Relaxed structures: CsNaHgS2

One point defect at a time was put into CsNaHgS2: Na vacancy; Na interstitial; H interstitial. The perfect cell has 30 atoms. Its lattice was held, and the atoms relaxed.

CsNaHgS2 (C2/m), relaxed in r2SCAN (our DFT code):
{"group": "C2/m", "cell": {"a": 6.611, "b": 14.825, "c": 6.269, "beta": 90.0}, "sites": [["Cs", "4i", 0.25, 0.5, 0.2613], ["Hg", "4f", 0.25, 0.25, 0.5], ["Na", "4g", 0, 0.25, 0], ["S", "8j", 0.25, 0.1376, 0.2404]]}

CsNaHgS2 (C2/m), relaxed in PBEsol (our DFT code):
{"group": "C2/m", "cell": {"a": 6.526, "b": 14.585, "c": 6.202, "beta": 90.0}, "sites": [["Cs", "4i", 0.25, 0, 0.738], ["Hg", "4f", 0.25, 0.25, 0.5], ["Na", "4g", 0, 0.25, 0], ["S", "8j", 0.2499, 0.3654, 0.7579]]}

CsNaHgS2 (C2/m), relaxed in vdW-DF3-opt2 (Quantum ESPRESSO):
{"group": "C2/m", "cell": {"a": 6.541, "b": 14.604, "c": 6.217, "beta": 90.0}, "sites": [["Cs", "4i", 0.25, 0.5, 0.2612], ["Hg", "4f", 0.25, 0.25, 0.5], ["Na", "4g", 0, 0.25, 0], ["S", "8j", 0.2499, 0.1336, 0.2393]]}

CsNaHgS2 (C2/m), relaxed in r2SCAN+rVV10 (our DFT code):
{"group": "C2/m", "cell": {"a": 6.488, "b": 14.634, "c": 6.216, "beta": 90.0}, "sites": [["Cs", "4i", 0.25, 0.5, 0.2599], ["Hg", "4f", 0.25, 0.25, 0.5], ["Na", "4g", 0, 0.25, 0], ["S", "8j", 0.2499, 0.1354, 0.2401]]}

A neutral Na vacancy in CsNaHgS2 (C2/m), 30-atom cell, spin-polarized, relaxed in r2SCAN (our DFT code):
{"group": "C2", "cell": {"a": 14.175, "b": 14.825, "c": 9.111, "beta": 105.68}, "sites": [["Cs", "4c", 0.0079, 0.6711, 0.2516], ["Cs", "4c", 0.1641, 0.16, 0.5748], ["Cs", "4c", 0.1664, 0.1704, 0.084], ["Hg", "4c", 0.0839, 0.9218, 0.163], ["Hg", "4c", 0.0844, 0.4172, 0.17], ["Hg", "4c", 0.249, 0.9102, 0.4943], ["Na", "2b", 0, 0.4159, 0.5], ["Na", "4c", 0.1548, 0.9163, 0.8074], ["Na", "4c", 0.1704, 0.4178, 0.8424], ["S", "4c", 0.0004, 0.0376, 0.2449], ["S", "4c", 0.0067, 0.3057, 0.7504], ["S", "4c", 0.165, 0.8078, 0.0704], ["S", "4c", 0.1662, 0.5255, 0.5893], ["S", "4c", 0.17, 0.794, 0.5832], ["S", "4c", 0.176, 0.5283, 0.0914]]}

A neutral Na vacancy in CsNaHgS2 (C2/m), 30-atom cell, spin-polarized, relaxed in PBEsol (our DFT code):
{"group": "C2", "cell": {"a": 14.017, "b": 14.585, "c": 9.003, "beta": 105.79}, "sites": [["Cs", "4c", 0.008, 0.6718, 0.2524], ["Cs", "4c", 0.1633, 0.1593, 0.5746], ["Cs", "4c", 0.1666, 0.1707, 0.0838], ["Hg", "4c", 0.0839, 0.923, 0.1627], ["Hg", "4c", 0.0847, 0.4174, 0.1707], ["Hg", "4c", 0.2486, 0.9088, 0.4934], ["Na", "2b", 0, 0.4161, 0.5], ["Na", "4c", 0.1527, 0.9163, 0.8032], ["Na", "4c", 0.1711, 0.418, 0.8435], ["S", "4c", 0.0015, 0.0414, 0.2454], ["S", "4c", 0.007, 0.3034, 0.7518], ["S", "4c", 0.1635, 0.8058, 0.0693], ["S", "4c", 0.1672, 0.5277, 0.5889], ["S", "4c", 0.1711, 0.7894, 0.5828], ["S", "4c", 0.1767, 0.5309, 0.0935]]}

A neutral Na vacancy in CsNaHgS2 (C2/m), 30-atom cell, spin-polarized, relaxed in r2SCAN+rVV10 (our DFT code):
{"group": "C2", "cell": {"a": 14.024, "b": 14.634, "c": 8.985, "beta": 106.22}, "sites": [["Cs", "4c", 0.0068, 0.67, 0.2507], ["Cs", "4c", 0.1648, 0.1613, 0.5761], ["Cs", "4c", 0.1666, 0.1699, 0.0842], ["Hg", "4c", 0.0839, 0.9212, 0.1644], ["Hg", "4c", 0.0844, 0.4168, 0.1696], ["Hg", "4c", 0.2483, 0.9113, 0.4945], ["Na", "2b", 0, 0.4159, 0.5], ["Na", "4c", 0.1549, 0.9163, 0.8084], ["Na", "4c", 0.1704, 0.4176, 0.8418], ["S", "4c", 0.0005, 0.0389, 0.2473], ["S", "4c", 0.0065, 0.3034, 0.7501], ["S", "4c", 0.1653, 0.8052, 0.0713], ["S", "4c", 0.1657, 0.5284, 0.5889], ["S", "4c", 0.1678, 0.7933, 0.5822], ["S", "4c", 0.1757, 0.53, 0.0902]]}

A neutral Na interstitial in CsNaHgS2 (C2/m), 30-atom cell, relaxed in r2SCAN (our DFT code):
{"group": "C2/m", "cell": {"a": 14.175, "b": 14.825, "c": 9.111, "beta": 105.68}, "sites": [["Cs", "4i", 0.0202, 0, 0.753], ["Cs", "4i", 0.1724, 0.5, 0.0896], ["Cs", "4i", 0.2261, 0.5, 0.6449], ["Hg", "4e", 0.25, 0.25, 0], ["Hg", "8j", 0.0817, 0.252, 0.6626], ["Na", "2d", 0, 0.5, 0.5], ["Na", "4g", 0, 0.2708, 0], ["Na", "8j", 0.1595, 0.2563, 0.3376], ["S", "8j", 0.0026, 0.3768, 0.7426], ["S", "8j", 0.1498, 0.1471, 0.0795], ["S", "8j", 0.1742, 0.1376, 0.5843]]}

A neutral Na interstitial in CsNaHgS2 (C2/m), 30-atom cell, relaxed in PBEsol (our DFT code):
{"group": "C2/m", "cell": {"a": 14.017, "b": 14.585, "c": 9.003, "beta": 105.79}, "sites": [["Cs", "4i", 0.0211, 0, 0.753], ["Cs", "4i", 0.1733, 0.5, 0.0856], ["Cs", "4i", 0.2286, 0.5, 0.6423], ["Hg", "4e", 0.25, 0.25, 0], ["Hg", "8j", 0.0842, 0.2539, 0.6653], ["Na", "2d", 0, 0.5, 0.5], ["Na", "4g", 0, 0.268, 0], ["Na", "8j", 0.1606, 0.2553, 0.3349], ["S", "8j", 0.0019, 0.3777, 0.7436], ["S", "8j", 0.15, 0.1417, 0.0763], ["S", "8j", 0.1717, 0.1362, 0.5834]]}

A neutral Na interstitial in CsNaHgS2 (C2/m), 30-atom cell, relaxed in vdW-DF3-opt2 (Quantum ESPRESSO):
{"group": "C2/m", "cell": {"a": 14.05, "b": 14.604, "c": 9.024, "beta": 105.8}, "sites": [["Cs", "4i", 0.0168, 0, 0.7487], ["Cs", "4i", 0.1757, 0.5, 0.0878], ["Cs", "4i", 0.2243, 0.5, 0.6461], ["Hg", "4e", 0.25, 0.25, 0], ["Hg", "8j", 0.0835, 0.2525, 0.6644], ["Na", "2d", 0, 0.5, 0.5], ["Na", "4g", 0, 0.2701, 0], ["Na", "8j", 0.1602, 0.2555, 0.3353], ["S", "8j", 0.0017, 0.3791, 0.7446], ["S", "8j", 0.1478, 0.1417, 0.0759], ["S", "8j", 0.1735, 0.134, 0.5816]]}

A neutral Na interstitial in CsNaHgS2 (C2/m), 30-atom cell, relaxed in r2SCAN+rVV10 (our DFT code):
{"group": "C2/m", "cell": {"a": 14.024, "b": 14.634, "c": 8.985, "beta": 106.22}, "sites": [["Cs", "4i", 0.016, 0, 0.7498], ["Cs", "4i", 0.1742, 0.5, 0.0871], ["Cs", "4i", 0.2234, 0.5, 0.6425], ["Hg", "4e", 0.25, 0.25, 0], ["Hg", "8j", 0.0813, 0.2514, 0.6628], ["Na", "2d", 0, 0.5, 0.5], ["Na", "4g", 0, 0.2717, 0], ["Na", "8j", 0.1595, 0.2559, 0.3371], ["S", "8j", 0.0023, 0.3785, 0.7437], ["S", "8j", 0.1489, 0.145, 0.0775], ["S", "8j", 0.1745, 0.1353, 0.5844]]}

A neutral H interstitial in CsNaHgS2 (C2/m), 30-atom cell, spin-polarized, relaxed in r2SCAN (our DFT code):
31
Lattice="-6.6114 0 6.2692 3.3057 -7.4127 6.2692 3.3057 7.4127 6.2692" pbc="T T T"
H 0.983 -1.989 2.18
Hg -0.097 0.517 2.841
S 0.019 1.785 4.963
Na -4.956 -0.072 6.203
Na -1.612 -0.048 6.205
Na 1.638 -0.031 6.213
S 3.316 5.385 7.524
S -0.038 -5.775 7.741
S 0.023 -1.752 7.723
S -3.308 1.609 7.686
Cs 3.338 -3.573 7.774
S 3.343 1.564 7.755
Cs -0.042 3.634 7.906
Hg -3.371 -0.055 9.306
Hg 0.017 -0.082 9.342
Hg 3.37 -0.052 9.423
Hg 0.031 7.367 9.36
Cs -3.349 3.565 10.764
Cs 0.124 -3.776 10.876
S -3.407 -1.741 10.905
Cs 3.244 3.644 10.876
S -3.261 -5.812 10.965
S 0.001 1.573 10.98
S 0.045 5.694 10.976
S 3.425 -1.69 11.079
Na -1.678 -0.088 12.447
Na 1.669 -0.081 12.494
Na 5.017 0.055 12.561
S -0.012 -1.733 13.971
Cs 0.135 3.542 14.085
Hg 0.011 -0.076 15.613

A neutral H interstitial in CsNaHgS2 (C2/m), 30-atom cell, spin-polarized, relaxed in PBEsol (our DFT code):
31
Lattice="-6.5264 0 6.2023 3.2632 -7.2925 6.2023 3.2632 7.2925 6.2023" pbc="T T T"
H 1.068 -1.948 2.214
Hg -0.135 0.467 2.822
S 0.02 1.799 4.894
Na -4.89 -0.057 6.14
Na -1.595 -0.04 6.139
Na 1.609 -0.03 6.139
S 3.306 5.28 7.521
S 0.022 -1.77 7.646
S -3.27 1.647 7.615
S -0.037 -5.644 7.662
Cs 3.309 -3.54 7.692
S 3.295 1.587 7.674
Cs -0.055 3.568 7.826
Hg 0.013 -0.085 9.237
Hg -3.346 -0.037 9.201
Hg 3.324 -0.052 9.31
Hg 0.024 7.244 9.257
Cs -3.312 3.523 10.674
S -3.215 -5.677 10.83
Cs 0.15 -3.717 10.75
S -3.391 -1.756 10.753
S -0.007 1.584 10.849
Cs 3.19 3.584 10.757
S 3.386 -1.707 10.94
S 0.031 5.562 10.853
Na -1.668 -0.095 12.304
Na 1.644 -0.086 12.352
Na 4.948 0.06 12.408
S -0.018 -1.749 13.825
Cs 0.153 3.479 13.936
Hg 0.008 -0.077 15.438

A neutral H interstitial in CsNaHgS2 (C2/m), 30-atom cell, spin-polarized, relaxed in r2SCAN+rVV10 (our DFT code):
31
Lattice="-6.4878 0 6.2165 3.2439 -7.3168 6.2165 3.2439 7.3168 6.2165" pbc="T T T"
H 0.968 -2.004 2.188
Hg -0.078 0.489 2.809
S 0.019 1.786 4.906
Na -1.584 -0.047 6.142
Na -4.868 -0.067 6.162
Na 1.609 -0.032 6.152
S 3.246 5.285 7.47
S -3.237 1.627 7.613
S -0.027 -5.669 7.679
Cs 3.269 -3.542 7.724
S 0.019 -1.754 7.651
S 3.277 1.578 7.686
Cs -0.038 3.592 7.836
Hg -3.305 -0.048 9.221
Hg 0.015 -0.075 9.259
Hg 3.303 -0.051 9.341
Hg 0.032 7.271 9.286
Cs -3.262 3.523 10.668
Cs 0.09 -3.713 10.788
S -3.339 -1.748 10.803
Cs 3.188 3.591 10.799
S -3.203 -5.695 10.881
S 0 1.584 10.89
S 0.028 5.587 10.891
S 3.363 -1.7 10.986
Na -1.649 -0.09 12.342
Na 1.642 -0.075 12.39
Na 4.925 0.048 12.456
S -0.006 -1.731 13.857
Cs 0.122 3.502 13.949
Hg 0.014 -0.065 15.487
